Relaxed structures: Ba2Sr2InGa3Al4

In Ba2Sr2InGa3Al4, every Sr atom was replaced by Ca, La or Eu. Each began in the structure of Ba2Sr2InGa3Al4, and the atoms and the lattice relaxed within its symmetry.

Ba2Sr2InGa3Al4 (I4mm), relaxed in PBEsol (our DFT code):
{"group": "I4mm", "cell": {"a": 6.337, "c": 15.811}, "sites": [["Al", "8c", 0.2402, 0.2402, 0.8374], ["Ba", "2a", 0, 0, 0.0021], ["Ba", "2a", 0, 0, 0.4976], ["Ga", "2a", 0, 0, 0.7331], ["Ga", "4b", 0, 0.5, 0.4361], ["In", "2a", 0, 0, 0.2333], ["Sr", "4b", 0, 0.5, 0.1776]]}

Ba2Sr2InGa3Al4 (I4mm), relaxed in SG4 (VASP):
{"group": "I4mm", "cell": {"a": 6.337, "c": 15.856}, "sites": [["Al", "8c", 0.2401, 0.2401, 0.8375], ["Ba", "2a", 0, 0, 0.0021], ["Ba", "2a", 0, 0, 0.4974], ["Ga", "2a", 0, 0, 0.7337], ["Ga", "4b", 0, 0.5, 0.4357], ["In", "2a", 0, 0, 0.2341], ["Sr", "4b", 0, 0.5, 0.1772]]}

Ba2Sr2InGa3Al4 (I4mm), relaxed in PBEsol+D3 (GPAW):
{"group": "I4mm", "cell": {"a": 6.298, "c": 15.694}, "sites": [["Al", "8c", 0.2407, 0.2407, 0.8373], ["Ba", "2a", 0, 0, 0.0036], ["Ba", "2a", 0, 0, 0.4995], ["Ga", "2a", 0, 0, 0.7311], ["Ga", "4b", 0, 0.5, 0.438], ["In", "2a", 0, 0, 0.2328], ["Sr", "4b", 0, 0.5, 0.1754]]}

Ba2Ca2InGa3Al4 (I4mm), relaxed in r2SCAN (our DFT code):
{"group": "I4mm", "cell": {"a": 6.258, "c": 16.15}, "sites": [["Al", "8c", 0.2418, 0.2418, 0.835], ["Ba", "2a", 0, 0, 0.0042], ["Ba", "2a", 0, 0, 0.5034], ["Ca", "4b", 0, 0.5, 0.1876], ["Ga", "2a", 0, 0, 0.7308], ["Ga", "4b", 0, 0.5, 0.431], ["In", "2a", 0, 0, 0.2276]]}

Ba2Ca2InGa3Al4 (I4mm), relaxed in HSE06 (our DFT code):
{"group": "I4mm", "cell": {"a": 6.294, "c": 16.006}, "sites": [["Al", "8c", 0.2419, 0.2419, 0.8355], ["Ba", "2a", 0, 0, 0.0033], ["Ba", "2a", 0, 0, 0.5017], ["Ca", "4b", 0, 0.5, 0.1847], ["Ga", "2a", 0, 0, 0.7305], ["Ga", "4b", 0, 0.5, 0.4338], ["In", "2a", 0, 0, 0.2283]]}

Ba2La2InGa3Al4 (I4mm), relaxed in SG4 (VASP):
{"group": "I4mm", "cell": {"a": 6.287, "c": 15.815}, "sites": [["Al", "8c", 0.2302, 0.2302, 0.836], ["Ba", "2a", 0, 0, 0.0101], ["Ba", "2a", 0, 0, 0.4989], ["Ga", "2a", 0, 0, 0.7224], ["Ga", "4b", 0, 0.5, 0.4304], ["In", "2a", 0, 0, 0.235], ["La", "4b", 0, 0.5, 0.1858]]}

Ba2La2InGa3Al4 (I4mm), relaxed in PBEsol+D3 (GPAW):
{"group": "I4mm", "cell": {"a": 6.24, "c": 15.601}, "sites": [["Al", "8c", 0.2338, 0.2338, 0.8358], ["Ba", "2a", 0, 0, 0.0103], ["Ba", "2a", 0, 0, 0.502], ["Ga", "2a", 0, 0, 0.7212], ["Ga", "4b", 0, 0.5, 0.4344], ["In", "2a", 0, 0, 0.2327], ["La", "4b", 0, 0.5, 0.1823]]}

Ba2La2InGa3Al4 (I4mm), relaxed in r2SCAN (our DFT code):
{"group": "I4mm", "cell": {"a": 6.381, "c": 16.163}, "sites": [["Al", "8c", 0.2236, 0.2236, 0.8359], ["Ba", "2a", 0, 0, 0.0102], ["Ba", "2a", 0, 0, 0.4948], ["Ga", "2a", 0, 0, 0.7227], ["Ga", "4b", 0, 0.5, 0.4251], ["In", "2a", 0, 0, 0.2371], ["La", "4b", 0, 0.5, 0.1922]]}

Ba2La2InGa3Al4 (I4mm), relaxed in HSE06 (our DFT code):
{"group": "I4mm", "cell": {"a": 6.4, "c": 16.121}, "sites": [["Al", "8c", 0.2231, 0.2231, 0.8361], ["Ba", "2a", 0, 0, 0.0104], ["Ba", "2a", 0, 0, 0.4925], ["Ga", "2a", 0, 0, 0.7218], ["Ga", "4b", 0, 0.5, 0.4266], ["In", "2a", 0, 0, 0.2373], ["La", "4b", 0, 0.5, 0.1918]]}

Ba2Eu2InGa3Al4 (I4mm), spin-polarized, relaxed in r2SCAN (our DFT code):
{"group": "I4mm", "cell": {"a": 6.317, "c": 16.163}, "sites": [["Al", "8c", 0.2401, 0.2401, 0.8355], ["Ba", "2a", 0, 0, 0.0048], ["Ba", "2a", 0, 0, 0.5021], ["Eu", "4b", 0, 0.5, 0.1863], ["Ga", "2a", 0, 0, 0.7309], ["Ga", "4b", 0, 0.5, 0.43], ["In", "2a", 0, 0, 0.2306]]}

Ba2Eu2InGa3Al4 (I4mm), spin-polarized, relaxed in HSE06 (our DFT code):
{"group": "I4mm", "cell": {"a": 6.37, "c": 16.109}, "sites": [["Al", "8c", 0.2406, 0.2406, 0.8363], ["Ba", "2a", 0, 0, 0.0025], ["Ba", "2a", 0, 0, 0.4988], ["Eu", "4b", 0, 0.5, 0.1829], ["Ga", "2a", 0, 0, 0.7323], ["Ga", "4b", 0, 0.5, 0.433], ["In", "2a", 0, 0, 0.2324]]}

Ba2La2InGa3Al4 (I4mm), held on the lattice of Ba2Sr2InGa3Al4, relaxed in PBEsol (our DFT code):
{"group": "I4mm", "cell": {"a": 6.337, "c": 15.811}, "sites": [["Al", "8c", 0.2287, 0.2287, 0.8359], ["Ba", "2a", 0, 0, 0.0099], ["Ba", "2a", 0, 0, 0.4972], ["Ga", "2a", 0, 0, 0.7215], ["Ga", "4b", 0, 0.5, 0.4297], ["In", "2a", 0, 0, 0.2354], ["La", "4b", 0, 0.5, 0.188]]}

Ba2La2InGa3Al4 (I4mm), held on the lattice of Ba2Sr2InGa3Al4, relaxed in r2SCAN (our DFT code):
{"group": "I4mm", "cell": {"a": 6.385, "c": 16.152}, "sites": [["Al", "8c", 0.2234, 0.2234, 0.8359], ["Ba", "2a", 0, 0, 0.0102], ["Ba", "2a", 0, 0, 0.4947], ["Ga", "2a", 0, 0, 0.7226], ["Ga", "4b", 0, 0.5, 0.4251], ["In", "2a", 0, 0, 0.2372], ["La", "4b", 0, 0.5, 0.1922]]}

Ba2La2InGa3Al4 (I4mm), held on the lattice of Ba2Sr2InGa3Al4, relaxed in HSE06 (our DFT code):
{"group": "I4mm", "cell": {"a": 6.406, "c": 16.13}, "sites": [["Al", "8c", 0.2228, 0.2228, 0.836], ["Ba", "2a", 0, 0, 0.0104], ["Ba", "2a", 0, 0, 0.4924], ["Ga", "2a", 0, 0, 0.7215], ["Ga", "4b", 0, 0.5, 0.4264], ["In", "2a", 0, 0, 0.2376], ["La", "4b", 0, 0.5, 0.1921]]}
